Relaxed structures: YGa3

One point defect at a time was put into YGa3: Ga-on-Y antisite; Ga vacancy; Y interstitial. The perfect cell has 32 atoms. Its lattice was held, and the atoms relaxed.

A neutral Ga-on-Y antisite in YGa3 (Pm-3m), 32-atom cell, relaxed in r2SCAN (VASP):
{"group": "Pm-3m", "cell": {"a": 8.49}, "sites": [["Ga", "1a", 0, 0, 0], ["Ga", "12i", 0, 0.2423, 0.2423], ["Ga", "12j", 0.2495, 0.2495, 0.5], ["Y", "1b", 0.5, 0.5, 0.5], ["Y", "3c", 0, 0.5, 0.5], ["Y", "3d", 0, 0, 0.5]]}

A neutral Ga-on-Y antisite in YGa3 (Pm-3m), 32-atom cell, relaxed in PBEsol (GPAW):
{"group": "Pm-3m", "cell": {"a": 8.417}, "sites": [["Ga", "1a", 0, 0, 0], ["Ga", "12i", 0, 0.2441, 0.2441], ["Ga", "12j", 0.2494, 0.2494, 0.5], ["Y", "1b", 0.5, 0.5, 0.5], ["Y", "3c", 0, 0.5, 0.5], ["Y", "3d", 0, 0, 0.5]]}

A neutral Ga vacancy in YGa3 (Pm-3m), 32-atom cell, relaxed in r2SCAN (VASP):
{"group": "P4/mmm", "cell": {"a": 8.49, "c": 8.49}, "sites": [["Ga", "1b", 0, 0, 0.5], ["Ga", "1c", 0.5, 0.5, 0], ["Ga", "1d", 0.5, 0.5, 0.5], ["Ga", "2e", 0, 0.5, 0.5], ["Ga", "2f", 0, 0.5, 0], ["Ga", "8s", 0, 0.2443, 0.2482], ["Ga", "8t", 0.248, 0.5, 0.2503], ["Y", "4j", 0.2503, 0.2503, 0], ["Y", "4k", 0.2499, 0.2499, 0.5]]}

A neutral Ga vacancy in YGa3 (Pm-3m), 32-atom cell, relaxed in PBEsol (GPAW):
{"group": "P4/mmm", "cell": {"a": 8.417, "c": 8.417}, "sites": [["Ga", "1b", 0, 0, 0.5], ["Ga", "1c", 0.5, 0.5, 0], ["Ga", "1d", 0.5, 0.5, 0.5], ["Ga", "2e", 0, 0.5, 0.5], ["Ga", "2f", 0, 0.5, 0], ["Ga", "8s", 0, 0.2446, 0.2476], ["Ga", "8t", 0.2483, 0.5, 0.2503], ["Y", "4j", 0.2506, 0.2506, 0], ["Y", "4k", 0.2498, 0.2498, 0.5]]}

A neutral Y interstitial in YGa3 (Pm-3m), 32-atom cell, relaxed in r2SCAN (VASP):
{"group": "Pm-3m", "cell": {"a": 8.49}, "sites": [["Ga", "6e", 0, 0, 0.3334], ["Ga", "6f", 0.2516, 0.5, 0.5], ["Ga", "12h", 0, 0.2713, 0.5], ["Y", "1a", 0, 0, 0], ["Y", "8g", 0.2475, 0.2475, 0.2475]]}

A neutral Y interstitial in YGa3 (Pm-3m), 32-atom cell, relaxed in PBEsol (GPAW):
{"group": "Pm-3m", "cell": {"a": 8.417}, "sites": [["Ga", "6e", 0, 0, 0.3286], ["Ga", "6f", 0.2531, 0.5, 0.5], ["Ga", "12h", 0, 0.2709, 0.5], ["Y", "1a", 0, 0, 0], ["Y", "8g", 0.2473, 0.2473, 0.2473]]}
